Relaxed structures: NbCu7

Biaxial strain was applied to NbCu7 in the (001) plane. Positive strain is tensile. The atoms and the rest of the lattice relaxed, so that the only stress is the imposed one.

NbCu7 (Fm-3m), -1.6% biaxial strain in the (001) plane, spin-polarized, relaxed in PBEsol (VASP) (doubtful: the cells may be in different spin or electronic states, so their differences needn't come from the stated change):
{"group": "I4/mmm", "cell": {"a": 5.115, "c": 7.523}, "sites": [["Cu", "2b", 0, 0, 0.5], ["Cu", "4c", 0, 0.5, 0], ["Cu", "8f", 0.25, 0.25, 0.25], ["Nb", "2a", 0, 0, 0]]}

NbCu7 (Fm-3m), -0.8% biaxial strain in the (001) plane, spin-polarized, relaxed in PBEsol (VASP):
{"group": "I4/mmm", "cell": {"a": 5.157, "c": 7.435}, "sites": [["Cu", "2b", 0, 0, 0.5], ["Cu", "4c", 0, 0.5, 0], ["Cu", "8f", 0.25, 0.25, 0.25], ["Nb", "2a", 0, 0, 0]]}

NbCu7 (Fm-3m), +0.8% biaxial strain in the (001) plane, spin-polarized, relaxed in PBEsol (VASP):
{"group": "I4/mmm", "cell": {"a": 5.24, "c": 7.268}, "sites": [["Cu", "2b", 0, 0, 0.5], ["Cu", "4c", 0, 0.5, 0], ["Cu", "8f", 0.25, 0.25, 0.25], ["Nb", "2a", 0, 0, 0]]}

NbCu7 (Fm-3m), +1.6% biaxial strain in the (001) plane, spin-polarized, relaxed in PBEsol (VASP) (doubtful: the cells may be in different spin or electronic states, so their differences needn't come from the stated change):
{"group": "I4/mmm", "cell": {"a": 5.282, "c": 7.207}, "sites": [["Cu", "2b", 0, 0, 0.5], ["Cu", "4c", 0, 0.5, 0], ["Cu", "8f", 0.25, 0.25, 0.25], ["Nb", "2a", 0, 0, 0]]}

NbCu7 (Fm-3m), +1.6% biaxial strain in the (001) plane, other dimensions held, spin-polarized, relaxed in PBEsol (VASP) (doubtful: the cells may be in different spin or electronic states, so their differences needn't come from the stated change):
{"group": "I4/mmm", "cell": {"a": 5.282, "c": 7.352}, "sites": [["Cu", "2b", 0, 0, 0.5], ["Cu", "4c", 0, 0.5, 0], ["Cu", "8f", 0.25, 0.25, 0.25], ["Nb", "2a", 0, 0, 0]]}
